Relaxed structures: Cr4Ga

The amount of V in Cr4Ga was varied, by putting it in place of one Cr atom in cells of 25, 15 and 10 atoms. In each cell the atoms and the lattice relaxed.

Cr4Ga (I4/m), relaxed in r2SCAN+rVV10 (our DFT code):
{"group": "I4/m", "cell": {"a": 6.373, "c": 2.881}, "sites": [["Cr", "8h", 0.1114, 0.6879, 0.5], ["Ga", "2a", 0, 0, 0]]}

V substituting for Cr in Cr4Ga (I4/m), 5% V, relaxed in r2SCAN (our DFT code):
25
Lattice="-6.3968 0.0019 0 0.0019 -6.4093 0 3.1974 3.2037 7.2403" pbc="T T T"
Ga -6.394 -6.404 0
V -3.916 -5.203 0
Cr -1.199 -3.919 0
Cr -5.196 -2.483 0
Cr -2.485 -1.212 0
Cr -0.713 -2.001 1.447
Cr -1.99 -5.698 1.457
Cr -5.697 -4.397 1.463
Ga -3.193 -3.197 1.46
Cr -4.403 -0.737 1.459
Cr -1.195 -3.917 2.895
Cr 1.201 -2.483 2.895
Cr -2.482 -1.2 2.893
Ga 0.002 0.001 2.897
Cr -3.911 1.203 2.901
Cr 0.718 -4.406 4.347
Ga -3.196 -3.202 4.343
Cr -0.712 -2.002 4.339
Cr -4.394 -0.712 4.345
Cr -1.998 0.723 4.345
Cr 1.207 -2.494 5.784
Cr -2.499 -1.194 5.777
Ga 0.004 0.006 5.78
Cr 2.485 1.203 5.793
Cr -1.206 2.467 5.781

V substituting for Cr in Cr4Ga (I4/m), 5% V, relaxed in PBEsol (our DFT code):
25
Lattice="-6.37 0.0024 0 0.0024 -6.3822 0 3.1838 3.1899 7.195" pbc="T T T"
Ga 0.003 -6.379 0
V -3.9 -5.181 0
Cr -1.195 -3.9 0
Cr -5.174 -2.474 0
Cr -2.476 -1.207 0
Cr -1.981 -5.676 1.447
Ga -3.18 -3.184 1.45
Cr -0.707 -1.991 1.438
Cr -4.385 -0.73 1.448
Cr -5.674 -4.38 1.453
Cr -1.19 -3.898 2.876
Cr 1.199 -2.476 2.877
Cr -2.474 -1.196 2.875
Ga 0.002 0.001 2.879
Cr -3.892 1.2 2.884
Cr 0.712 -4.388 4.32
Ga -3.181 -3.189 4.316
Cr -0.705 -1.992 4.311
Cr -4.377 -0.706 4.319
Cr -1.988 0.717 4.318
Cr 1.203 -2.486 5.748
Cr -2.49 -1.19 5.742
Ga 0.004 0.006 5.745
Cr -1.201 2.46 5.747
Cr 2.477 1.199 5.757

V substituting for Cr in Cr4Ga (I4/m), 5% V, relaxed in r2SCAN+rVV10 (our DFT code):
25
Lattice="-6.3805 0.0019 0 0.0019 -6.3927 0 3.1893 3.1954 7.2222" pbc="T T T"
Ga -6.377 -6.387 0
V -3.905 -5.189 0
Cr -1.197 -3.908 0
Cr -5.182 -2.477 0
Cr -2.478 -1.209 0
Cr -0.711 -1.994 1.443
Cr -1.984 -5.683 1.453
Cr -5.682 -4.387 1.459
Ga -3.185 -3.189 1.456
Cr -4.393 -0.735 1.455
Cr -1.193 -3.907 2.888
Cr 1.199 -2.477 2.888
Cr -2.476 -1.198 2.886
Ga 0.002 0.001 2.89
Cr -3.901 1.201 2.894
Cr 0.716 -4.395 4.336
Ga -3.187 -3.194 4.332
Cr -0.71 -1.996 4.328
Cr -4.384 -0.71 4.335
Cr -1.992 0.721 4.334
Cr 1.205 -2.488 5.769
Cr -2.493 -1.192 5.763
Ga 0.004 0.006 5.766
Cr 2.479 1.201 5.779
Cr -1.203 2.461 5.767

V substituting for Cr in Cr4Ga (I4/m), 8.33% V, relaxed in r2SCAN (our DFT code):
15
Lattice="-3.201 3.2125 4.352 -3.1987 -3.2102 -4.352 -3.1987 -3.2102 4.352" pbc="T T T"
Ga -3.193 -3.202 -1.462
Ga -6.395 -6.418 0
Cr -5.199 -2.482 0
Cr -2.486 -1.213 0
Cr -7.113 -2.003 1.448
Cr -5.697 -4.405 1.463
Ga -3.193 -3.202 1.462
Cr -4.401 -0.738 1.459
Cr -1.992 0.719 1.455
Cr -7.599 -3.948 2.893
Cr -5.191 -2.491 2.897
Cr -2.498 -1.195 2.889
Cr -3.915 1.207 2.904
V -7.116 -2 4.352
Cr -4.398 -0.716 4.352

V substituting for Cr in Cr4Ga (I4/m), 8.33% V, relaxed in PBEsol (our DFT code):
15
Lattice="-3.1886 3.1995 4.3233 -3.185 -3.1958 -4.3233 -3.185 -3.1958 4.3233" pbc="T T T"
Ga -3.179 -3.189 -1.451
Ga -6.368 -6.389 0
Cr -5.177 -2.472 0
Cr -2.476 -1.208 0
Cr -7.081 -1.992 1.437
Cr -4.382 -0.73 1.449
Cr -1.984 0.714 1.446
Cr -5.674 -4.386 1.452
Ga -3.179 -3.189 1.451
Cr -7.567 -3.925 2.874
Cr -5.169 -2.482 2.878
Cr -2.489 -1.191 2.871
Cr -3.896 1.203 2.886
V -7.087 -1.99 4.323
Cr -4.382 -0.709 4.323

V substituting for Cr in Cr4Ga (I4/m), 8.33% V, relaxed in r2SCAN+rVV10 (our DFT code):
15
Lattice="-3.193 3.2042 4.3408 -3.1907 -3.2018 -4.3408 -3.1907 -3.2018 4.3408" pbc="T T T"
Ga -3.185 -3.194 -1.458
Ga -6.379 -6.401 0
Cr -5.185 -2.476 0
Cr -2.479 -1.211 0
Cr -7.095 -1.997 1.444
Cr -5.682 -4.395 1.459
Ga -3.185 -3.194 1.458
Cr -4.391 -0.735 1.455
Cr -1.987 0.717 1.452
Cr -7.581 -3.937 2.886
Cr -5.177 -2.485 2.889
Cr -2.492 -1.193 2.882
Cr -3.905 1.205 2.897
V -7.098 -1.994 4.341
Cr -4.388 -0.714 4.341

V substituting for Cr in Cr4Ga (I4/m), 12.5% V, relaxed in r2SCAN (our DFT code):
10
Lattice="-3.2008 -3.2198 1.454 -3.2024 3.2212 -1.4544 -0.0004 0.0006 -5.8155" pbc="T T T"
V -3.918 1.217 -5.816
Cr -4.404 -0.743 -4.354
Cr -1.995 0.73 -4.355
Cr -2.499 -1.203 -2.897
Ga -6.395 0.01 -2.897
Cr -3.913 1.209 -2.909
Cr -4.398 -0.741 -1.462
Cr -1.995 0.725 -1.461
Cr -2.507 -1.205 -0.01
Ga -3.195 -3.21 1.443

V substituting for Cr in Cr4Ga (I4/m), 12.5% V, relaxed in PBEsol (our DFT code):
10
Lattice="-3.1868 -3.2042 1.4442 -3.191 3.2082 -1.4447 -0.0004 0.0009 -5.7759" pbc="T T T"
V -3.905 1.212 -5.777
Cr -4.387 -0.733 -4.325
Cr -1.988 0.726 -4.327
Cr -2.49 -1.197 -2.878
Ga -6.37 0.012 -2.879
Cr -3.896 1.206 -2.888
Cr -4.379 -0.732 -1.451
Cr -1.987 0.719 -1.449
Cr -2.494 -1.198 -0.009
Ga -3.182 -3.196 1.435

V substituting for Cr in Cr4Ga (I4/m), 12.5% V, relaxed in r2SCAN+rVV10 (our DFT code):
10
Lattice="-3.1929 -3.2114 1.4501 -3.1946 3.213 -1.4505 -0.0003 0.0005 -5.8" pbc="T T T"
V -3.909 1.214 -5.8
Cr -4.394 -0.741 -4.343
Cr -1.989 0.728 -4.343
Cr -2.493 -1.201 -2.889
Ga -6.379 0.01 -2.89
Cr -3.904 1.207 -2.901
Cr -4.388 -0.738 -1.458
Cr -1.989 0.723 -1.457
Cr -2.5 -1.202 -0.01
Ga -3.187 -3.202 1.439

V substituting for Cr in Cr4Ga (I4/m), 12.5% V, relaxed in LDA (CP2K):
10
Lattice="-3.1554 -3.1721 1.4319 -3.1596 3.1762 -1.4323 -0.0004 0.0006 -5.727" pbc="T T T"
V -3.87 1.197 -5.727
Cr -4.342 -0.728 -4.289
Cr -1.97 0.723 -4.291
Cr -2.462 -1.184 -2.854
Cr -3.861 1.193 -2.864
Ga -3.147 -3.164 -1.422
Cr -4.335 -0.727 -1.439
Cr -1.969 0.715 -1.437
Cr -2.464 -1.185 -0.009
Ga -3.152 -3.164 1.422
